Relaxed structures: InPN2

Sheets with different numbers of (0001) layers were taken from layered InPN2, stacked as in the bulk. Indices refer to the conventional cell of the ordered crystal (P3m1). Each sheet stands free in vacuum, and its atoms and in-plane lattice relaxed.

A sheet of InPN2 (P3m1), 1 layer, relaxed in PBE+D3(BJ) (GPAW):
4
Lattice="2.9731 0 0 -1.4865 2.5748 0 0 0 16.7061" pbc="T T F"
N 0 0 6.472
P 1.487 0.858 7.153
N 1.487 0.858 8.698
In 0 0 10.236

A sheet of InPN2 (P3m1), 2 layers, relaxed in PBE+D3(BJ) (GPAW):
8
Lattice="2.9708 0 0 -1.4854 2.5728 0 0 0 24.2225" pbc="T T F"
N 0 0 6.607
P 1.485 0.858 7.292
N 1.485 0.858 8.836
In 0 0 10.384
N 0 0 13.846
P 1.485 0.858 14.53
N 1.485 0.858 16.074
In 0 0 17.615

A sheet of InPN2 (P3m1), 3 layers, relaxed in PBE+D3(BJ) (GPAW):
12
Lattice="2.9696 0 0 -1.4848 2.5718 0 0 0 31.7388" pbc="T T F"
N 0 0 6.749
P 1.485 0.857 7.435
N 1.485 0.857 8.978
In 0 0 10.527
N 0 0 13.98
P 1.485 0.857 14.669
N 1.485 0.857 16.211
In 0 0 17.764
N 0 0 21.22
P 1.485 0.857 21.904
N 1.485 0.857 23.448
In 0 0 24.989

A sheet of InPN2 (P3m1), 4 layers, relaxed in PBE+D3(BJ) (GPAW):
16
Lattice="2.969 0 0 -1.4845 2.5712 0 0 0 39.2552" pbc="T T F"
N 0 0 6.88
P 1.484 0.857 7.566
N 1.484 0.857 9.109
In 0 0 10.659
N 0 0 14.117
P 1.484 0.857 14.807
N 1.484 0.857 16.349
In 0 0 17.904
N 0 0 21.358
P 1.484 0.857 22.048
N 1.484 0.857 23.59
In 0 0 25.143
N 0 0 28.604
P 1.484 0.857 29.288
N 1.484 0.857 30.832
In 0 0 32.373
